Relaxed structures: ScZrRh2

In ScZrRh2, one Sc atom in 8 was replaced by Ti or Hf. All runs used one cell of 32 atoms, in which the atoms and the lattice relaxed.

ScZrRh2 (P4/mmm), relaxed in r2SCAN (our DFT code):
{"group": "P4/mmm", "cell": {"a": 4.632, "c": 3.2}, "sites": [["Rh", "2e", 0, 0.5, 0.5], ["Sc", "1a", 0, 0, 0], ["Zr", "1c", 0.5, 0.5, 0]]}

ScZrRh2 (P4/mmm), relaxed in PBEsol (our DFT code):
{"group": "P4/mmm", "cell": {"a": 4.586, "c": 3.186}, "sites": [["Rh", "2e", 0, 0.5, 0.5], ["Sc", "1a", 0, 0, 0], ["Zr", "1c", 0.5, 0.5, 0]]}

ScZrRh2 (P4/mmm), relaxed in vdW-DF2 (VASP):
{"group": "P4/mmm", "cell": {"a": 4.739, "c": 3.298}, "sites": [["Rh", "2e", 0, 0.5, 0.5], ["Sc", "1a", 0, 0, 0], ["Zr", "1c", 0.5, 0.5, 0]]}

ScZrRh2 (P4/mmm), relaxed in HSE06 (our DFT code):
{"group": "P4/mmm", "cell": {"a": 4.635, "c": 3.176}, "sites": [["Rh", "2e", 0, 0.5, 0.5], ["Sc", "1a", 0, 0, 0], ["Zr", "1c", 0.5, 0.5, 0]]}

Ti substituting for Sc in ScZrRh2 (P4/mmm), 1 in 8, relaxed in r2SCAN (our DFT code):
{"group": "I4/mmm", "cell": {"a": 9.257, "c": 12.743}, "sites": [["Rh", "16n", 0, 0.2421, 0.1223], ["Rh", "16n", 0, 0.2522, 0.3745], ["Sc", "2b", 0, 0, 0.5], ["Sc", "4c", 0, 0.5, 0], ["Sc", "4d", 0, 0.5, 0.25], ["Sc", "4e", 0, 0, 0.2505], ["Ti", "2a", 0, 0, 0], ["Zr", "8f", 0.25, 0.25, 0.25], ["Zr", "8h", 0.2495, 0.2495, 0]]}

Ti substituting for Sc in ScZrRh2 (P4/mmm), 1 in 8, relaxed in PBEsol (our DFT code):
{"group": "I4/mmm", "cell": {"a": 9.157, "c": 12.709}, "sites": [["Rh", "16n", 0, 0.2431, 0.1226], ["Rh", "16n", 0, 0.2517, 0.3746], ["Sc", "2b", 0, 0, 0.5], ["Sc", "4c", 0, 0.5, 0], ["Sc", "4d", 0, 0.5, 0.25], ["Sc", "4e", 0, 0, 0.2504], ["Ti", "2a", 0, 0, 0], ["Zr", "8f", 0.25, 0.25, 0.25], ["Zr", "8h", 0.2494, 0.2494, 0]]}

Ti substituting for Sc in ScZrRh2 (P4/mmm), 1 in 8, relaxed in vdW-DF2 (VASP):
{"group": "I4/mmm", "cell": {"a": 9.458, "c": 13.177}, "sites": [["Rh", "16n", 0, 0.243, 0.1226], ["Rh", "16n", 0, 0.2523, 0.3745], ["Sc", "2b", 0, 0, 0.5], ["Sc", "4c", 0, 0.5, 0], ["Sc", "4d", 0, 0.5, 0.25], ["Sc", "4e", 0, 0, 0.2504], ["Ti", "2a", 0, 0, 0], ["Zr", "8f", 0.25, 0.25, 0.25], ["Zr", "8h", 0.2494, 0.2494, 0]]}

Ti substituting for Sc in ScZrRh2 (P4/mmm), 1 in 8, relaxed in HSE06 (our DFT code):
{"group": "I4/mmm", "cell": {"a": 9.283, "c": 12.603}, "sites": [["Rh", "16n", 0, 0.2403, 0.1221], ["Rh", "16n", 0, 0.2534, 0.3745], ["Sc", "2b", 0, 0, 0.5], ["Sc", "4c", 0, 0.5, 0], ["Sc", "4d", 0, 0.5, 0.25], ["Sc", "4e", 0, 0, 0.251], ["Ti", "2a", 0, 0, 0], ["Zr", "8f", 0.25, 0.25, 0.25], ["Zr", "8h", 0.2495, 0.2495, 0]]}

Hf substituting for Sc in ScZrRh2 (P4/mmm), 1 in 8, relaxed in r2SCAN (our DFT code):
{"group": "I4/mmm", "cell": {"a": 9.295, "c": 12.753}, "sites": [["Hf", "2a", 0, 0, 0], ["Rh", "16n", 0, 0.2466, 0.1239], ["Rh", "16n", 0, 0.2515, 0.3745], ["Sc", "2b", 0, 0, 0.5], ["Sc", "4c", 0, 0.5, 0], ["Sc", "4d", 0, 0.5, 0.25], ["Sc", "4e", 0, 0, 0.2521], ["Zr", "8f", 0.25, 0.25, 0.25], ["Zr", "8h", 0.2485, 0.2485, 0.5]]}

Hf substituting for Sc in ScZrRh2 (P4/mmm), 1 in 8, relaxed in PBEsol (our DFT code):
{"group": "I4/mmm", "cell": {"a": 9.202, "c": 12.7}, "sites": [["Hf", "2a", 0, 0, 0], ["Rh", "16n", 0, 0.2474, 0.124], ["Rh", "16n", 0, 0.2512, 0.3745], ["Sc", "2b", 0, 0, 0.5], ["Sc", "4c", 0, 0.5, 0], ["Sc", "4d", 0, 0.5, 0.25], ["Sc", "4e", 0, 0, 0.2519], ["Zr", "8f", 0.25, 0.25, 0.25], ["Zr", "8h", 0.2485, 0.2485, 0.5]]}

Hf substituting for Sc in ScZrRh2 (P4/mmm), 1 in 8, relaxed in vdW-DF2 (VASP):
{"group": "I4/mmm", "cell": {"a": 9.5, "c": 13.166}, "sites": [["Hf", "2a", 0, 0, 0], ["Rh", "16n", 0, 0.2469, 0.1239], ["Rh", "16n", 0, 0.2516, 0.3744], ["Sc", "2b", 0, 0, 0.5], ["Sc", "4c", 0, 0.5, 0], ["Sc", "4d", 0, 0.5, 0.25], ["Sc", "4e", 0, 0, 0.252], ["Zr", "8f", 0.25, 0.25, 0.25], ["Zr", "8h", 0.2484, 0.2484, 0.5]]}

Hf substituting for Sc in ScZrRh2 (P4/mmm), 1 in 8, relaxed in HSE06 (our DFT code):
{"group": "I4/mmm", "cell": {"a": 9.316, "c": 12.627}, "sites": [["Hf", "2a", 0, 0, 0], ["Rh", "16n", 0, 0.2461, 0.1239], ["Rh", "16n", 0, 0.252, 0.3746], ["Sc", "2b", 0, 0, 0.5], ["Sc", "4c", 0, 0.5, 0], ["Sc", "4d", 0, 0.5, 0.25], ["Sc", "4e", 0, 0, 0.2525], ["Zr", "8f", 0.25, 0.25, 0.25], ["Zr", "8h", 0.2484, 0.2484, 0.5]]}
